Relaxed structures: LaTiSbO6

In LaTiSbO6, every Sb atom was replaced by As, Ta or Bi. Each began in the structure of LaTiSbO6, and the atoms and the lattice relaxed within its symmetry.

LaTiSbO6 (P312), relaxed in PBE (VASP):
{"group": "P312", "cell": {"a": 5.273, "c": 5.209}, "sites": [["La", "1c", "1/3", "2/3", 0], ["O", "6l", 0.33, 0.0376, 0.7123], ["Sb", "1f", "2/3", "1/3", 0.5], ["Ti", "1b", 0, 0, 0.5]]}

LaTiTaO6 (P312), relaxed in PBE (VASP):
{"group": "P312", "cell": {"a": 5.251, "c": 5.195}, "sites": [["La", "1c", "1/3", "2/3", 0], ["O", "6l", 0.3304, 0.0368, 0.7113], ["Ta", "1f", "2/3", "1/3", 0.5], ["Ti", "1b", 0, 0, 0.5]]}

LaTiAsO6 (P312), held on the lattice of LaTiSbO6, relaxed in PBE (VASP):
{"group": "P312", "cell": {"a": 5.273, "c": 5.209}, "sites": [["As", "1f", "2/3", "1/3", 0.5], ["La", "1c", "1/3", "2/3", 0], ["O", "6l", 0.3491, 0.0539, 0.702], ["Ti", "1b", 0, 0, 0.5]]}
